Relaxed structures: SiC

The amount of Au in SiC was varied, by putting it in place of one Si atom in cells of 72, 48 and 32 atoms. In each cell the atoms and the lattice relaxed.

Au substituting for Si in SiC (P63mc), 2.78% Au, spin-polarized, relaxed in r2SCAN:
{"group": "P3m1", "cell": {"a": 9.262, "c": 10.147}, "sites": [["Au", "1a", 0, 0, 0.4928], ["C", "1a", 0, 0, 0.2846], ["C", "1a", 0, 0, 0.8088], ["C", "1b", "1/3", "2/3", 0.3102], ["C", "1b", "1/3", "2/3", 0.8097], ["C", "1c", "2/3", "1/3", 0.3103], ["C", "1c", "2/3", "1/3", 0.8102], ["C", "3d", 0.1108, 0.5554, 0.56], ["C", "3d", 0.1114, 0.5557, 0.0604], ["C", "3d", 0.1122, 0.2244, 0.0568], ["C", "3d", 0.1242, 0.2483, 0.5683], ["C", "3d", 0.4445, 0.2223, 0.5601], ["C", "3d", 0.4446, 0.2223, 0.0605], ["C", "6e", 0.0002, 0.3333, 0.3097], ["C", "6e", 0.335, 0.001, 0.8112], ["Si", "1a", 0, 0, 0.9976], ["Si", "1b", "1/3", "2/3", 0.4981], ["Si", "1b", "1/3", "2/3", 0.9978], ["Si", "1c", "2/3", "1/3", 0.4981], ["Si", "1c", "2/3", "1/3", 0.9981], ["Si", "3d", 0.1107, 0.5554, 0.7477], ["Si", "3d", 0.1113, 0.5556, 0.2479], ["Si", "3d", 0.1127, 0.2253, 0.2439], ["Si", "3d", 0.1127, 0.2254, 0.7511], ["Si", "3d", 0.4445, 0.2222, 0.2479], ["Si", "3d", 0.4446, 0.2223, 0.7481], ["Si", "6e", 0.3347, 0.0004, 0.9977], ["Si", "6e", 0.3355, 0.0005, 0.4973]]}

Au substituting for Si in SiC (P63mc), 2.78% Au, spin-polarized, relaxed in PBEsol (doubtful):
{"group": "P3m1", "cell": {"a": 9.257, "c": 10.146}, "sites": [["Au", "1a", 0, 0, 0.4941], ["C", "1a", 0, 0, 0.2862], ["C", "1a", 0, 0, 0.809], ["C", "1b", "1/3", "2/3", 0.3101], ["C", "1b", "1/3", "2/3", 0.8098], ["C", "1c", "2/3", "1/3", 0.3104], ["C", "1c", "2/3", "1/3", 0.8102], ["C", "3d", 0.1112, 0.5556, 0.5602], ["C", "3d", 0.1114, 0.5557, 0.0604], ["C", "3d", 0.1122, 0.2244, 0.0569], ["C", "3d", 0.1239, 0.2477, 0.5676], ["C", "3d", 0.4446, 0.2223, 0.5601], ["C", "3d", 0.4446, 0.2223, 0.0605], ["C", "6e", 0.0001, 0.3334, 0.3095], ["C", "6e", 0.3351, 0.001, 0.8113], ["Si", "1a", 0, 0, 0.998], ["Si", "1b", "1/3", "2/3", 0.4979], ["Si", "1b", "1/3", "2/3", 0.9977], ["Si", "1c", "2/3", "1/3", 0.4981], ["Si", "1c", "2/3", "1/3", 0.998], ["Si", "3d", 0.1109, 0.5554, 0.7478], ["Si", "3d", 0.1113, 0.5557, 0.2478], ["Si", "3d", 0.1125, 0.225, 0.2443], ["Si", "3d", 0.1127, 0.2255, 0.751], ["Si", "3d", 0.4445, 0.2223, 0.2478], ["Si", "3d", 0.4446, 0.2223, 0.7481], ["Si", "6e", 0.3347, 0.0005, 0.9978], ["Si", "6e", 0.335, 0.0008, 0.4968]]}

Au substituting for Si in SiC (P63mc), 4.17% Au, spin-polarized, relaxed in r2SCAN:
{"group": "R3", "cell": {"a": 10.716, "c": 15.255}, "sites": [["Au", "3a", 0, 0, 0.1629], ["C", "3a", 0, 0, 0.0241], ["C", "3a", 0, 0, 0.3725], ["C", "3a", 0, 0, 0.7066], ["C", "9b", 0.0001, 0.6662, 0.5403], ["C", "9b", 0.001, 0.5007, 0.7078], ["C", "9b", 0.0016, 0.1657, 0.54], ["C", "9b", 0.146, 0.4792, 0.8789], ["C", "9b", 0.1662, 0.8319, 0.3741], ["C", "9b", 0.1665, 0.3334, 0.7061], ["C", "9b", 0.167, 0.0014, 0.8716], ["Si", "3a", 0, 0, 0.4984], ["Si", "3a", 0, 0, 0.8315], ["Si", "9b", 0, 0.1687, 0.9963], ["Si", "9b", 0.0001, 0.5006, 0.1652], ["Si", "9b", 0.0001, 0.1692, 0.3339], ["Si", "9b", 0.0002, 0.6664, 0.6654], ["Si", "9b", 0.0025, 0.5012, 0.4976], ["Si", "9b", 0.1662, 0.0001, 0.6652], ["Si", "9b", 0.1676, 0.8315, 0.1656]]}

Au substituting for Si in SiC (P63mc), 4.17% Au, spin-polarized, relaxed in PBEsol:
{"group": "R3", "cell": {"a": 10.712, "c": 15.245}, "sites": [["Au", "3a", 0, 0, 0.3294], ["C", "3a", 0, 0, 0.1915], ["C", "3a", 0, 0, 0.5396], ["C", "3a", 0, 0, 0.8733], ["C", "9b", 0, 0.4998, 0.5394], ["C", "9b", 0.0003, 0.6664, 0.707], ["C", "9b", 0.0009, 0.5007, 0.8744], ["C", "9b", 0.0014, 0.1657, 0.7067], ["C", "9b", 0.1475, 0.4808, 0.0453], ["C", "9b", 0.1662, 0.8319, 0.5407], ["C", "9b", 0.167, 0.0012, 0.0383], ["Si", "3a", 0, 0, 0.6652], ["Si", "3a", 0, 0, 0.9983], ["Si", "9b", 0.0001, 0.1689, 0.5005], ["Si", "9b", 0.0002, 0.1689, 0.163], ["Si", "9b", 0.0002, 0.5005, 0.3319], ["Si", "9b", 0.0003, 0.6672, 0.1653], ["Si", "9b", 0.002, 0.5012, 0.6642], ["Si", "9b", 0.1663, 0.0002, 0.8318], ["Si", "9b", 0.1672, 0.8315, 0.3322]]}

Au substituting for Si in SiC (P63mc), 6.25% Au, spin-polarized, relaxed in r2SCAN:
32
Lattice="4.6547 2.6874 5.1036 -4.6548 -2.6874 5.1037 3.1016 -5.3721 -5.1036" pbc="T T T"
Si 1.551 -4.452 -2.564
C 1.559 -4.259 -0.704
C 3.112 -1.767 -0.621
Si -0.004 -3.582 0.027
Si 3.11 -3.552 0.025
Si 1.545 -0.916 0.025
C -1.54 -6.264 1.927
C 0.002 -3.594 1.926
C 3.086 -3.571 1.928
C 1.561 -0.886 1.927
C 4.644 -0.886 1.926
C -1.555 -0.898 1.953
Si 0.022 -1.803 2.54
Si -1.546 -4.477 2.57
Si 1.546 -4.454 2.612
Si 3.106 -1.785 2.57
Si 1.533 0.885 2.608
C -3.298 -1.904 4.402
C 0.193 -1.892 4.4
C 1.533 -4.479 4.522
C 3.128 -1.794 4.482
C 1.538 0.888 4.52
C 4.644 0.883 4.522
Si -0.003 -3.585 5.131
Si 3.081 -3.576 5.129
Si 1.58 -0.903 5.129
Si 3.099 1.789 5.129
Au -1.553 -0.897 5.166
C 1.552 -0.914 7.032
C -1.55 -0.895 7.29
Si 1.524 0.88 7.644
Si 0.017 -1.806 7.715

Au substituting for Si in SiC (P63mc), 6.25% Au, spin-polarized, relaxed in PBEsol:
32
Lattice="4.6514 2.6855 5.0988 -4.6523 -2.686 5.0999 3.0992 -5.3669 -5.0993" pbc="T T T"
Si 1.55 -4.451 -2.561
C 1.557 -4.273 -0.698
C 3.109 -1.768 -0.621
Si -0.004 -3.585 0.029
Si 3.106 -3.554 0.026
Si 1.547 -0.912 0.025
C -1.54 -6.26 1.927
C 0 -3.591 1.927
C 3.085 -3.566 1.928
C -1.555 -0.898 1.944
C 1.559 -0.885 1.926
C 4.641 -0.886 1.926
Si 0.019 -1.8 2.538
Si -1.546 -4.475 2.57
Si 1.546 -4.449 2.608
Si 3.102 -1.783 2.569
Si 1.533 0.885 2.603
C -3.283 -1.895 4.403
C 0.176 -1.883 4.401
C 1.532 -4.472 4.516
C 3.121 -1.791 4.478
C 1.537 0.887 4.515
C 4.644 0.882 4.515
Si -0.008 -3.579 5.129
Si 3.082 -3.572 5.125
Si 1.574 -0.901 5.126
Si 3.096 1.787 5.12
Au -1.552 -0.896 5.161
C 1.552 -0.913 7.027
C -1.548 -0.894 7.274
Si 1.526 0.881 7.638
Si 0.019 -1.804 7.707
